LiGaF4 (Cmmm)

This crystal was derived from CuGaF4 (Cmmm; itself made from ZnF2 by substitution) by replacing Cu by Li.

PBE+D3(BJ): plane-wave DFT (Quantum ESPRESSO), gave the structure

Computing times, on virtual CPUs of a shared server
Method | k-points | One run
PBE+D3(BJ) (Quantum ESPRESSO) | 7×7×12 | 74 s on 2 CPUs
One run is the wall time to compute the 6-atom cell from scratch, at fixed geometry with those k-points, plus any analysis of its bands, orbitals and charges, which differs between methods.

Property | PBE+D3(BJ)
Band gap (eV) | 5.36
Formation energy (eV/atom) | −2.767
Volume per atom (Å³) | 10.77
Harmonic-mean electron mass (m_e) | 0.637
Harmonic-mean hole mass (m_e) | 3.22

In PBE+D3(BJ) the gap is direct; the valence edge is mainly F p.

data_LiGaF4
_symmetry_space_group_name_H-M 'Cmmm'
_symmetry_Int_Tables_number 65
_cell_length_a 6.331
_cell_length_b 6.748
_cell_length_c 3.026
_cell_angle_alpha 90
_cell_angle_beta 90
_cell_angle_gamma 90
loop_
_atom_site_label
_atom_site_fract_x
_atom_site_fract_y
_atom_site_fract_z
F1 0 0.3118 0
F2 0.2073 0 0.5
Li1 0 0 0
Ga1 0 0.5 0.5

Li has 6 F at 2.00 to 2.10 Å; Ga has 6 F at 1.85 to 1.98 Å.